Tetragonal CuAlSeS from first principles

This crystal was built from CuBSe2 (I-42d) by making a 2 + 2 superlattice of Se and S (001) planes, then replacing B by Al.

Method
r2SCAN: meta-GGA DFT (VASP), gave the structure
HSE06: hybrid DFT (VASP), at the r2SCAN geometry
PBEsol: plane-wave DFT (VASP), relaxed for itself

Computing times, on virtual CPUs of a shared Intel Xeon server
Method | k-points | One run
r2SCAN (VASP) | 6×6×3 | not given
r2SCAN (GPAW) | 6×6×3 | 9.9 min on 8 CPUs
PBEsol (VASP) | 6×6×3 | not given
SCAN+rVV10 (VASP) | 6×6×3 | not given
HSE06 (VASP) | 3×3×2 | not given
One run is the wall time to compute the 16-atom cell from scratch, at fixed geometry with those k-points, plus any analysis of its bands, orbitals and charges, which differs between methods.

The formation energy's elemental references include the S8 molecule.

Structure
The crystal is tetragonal (P-4). Its primitive cell in POSCAR format:
CuAlSeS
1.0
0 -5.4436 0
-5.4436 0 0
0 0 -10.7494
Al Cu S Se
4 4 4 4
Direct
0 0.5 0.7384
0.5 0 0.2616
0.5 0.5 0
0 0 0.5
0.5 0 0.7273
0 0.5 0.2727
0 0 0
0.5 0.5 0.5
0.2385 0.2521 0.6176
0.7479 0.2385 0.3824
0.7615 0.7479 0.6176
0.2521 0.7615 0.3824
0.7511 0.7472 0.1325
0.2528 0.7511 0.8675
0.2489 0.2528 0.1325
0.7472 0.2489 0.8675

Properties
Property | r2SCAN | HSE06 | PBEsol
Band gap (eV) | 1.94 | 2.75 | 1.38
Formation energy (eV/atom) | −0.865 | n/a | −0.714
Volume per atom (Å³) | 19.91 | n/a | 19.64
Harmonic-mean electron mass (m_e) | 0.195 | n/a | 0.158
Harmonic-mean hole mass (m_e) | 0.73 | n/a | 0.52

In r2SCAN the gap is direct; the valence edge is mainly Cu d; the conduction edge is mainly S s, Se s and Al s.

Experiment
A sample of this composition has been made, with a cell that fits I-42d (quoted by Reshak et al., 2014).

Stability
At 0 K, the machine-learned potential PET-MAD-S 1.6 finds no imaginary vibration in a supercell of 64 atoms.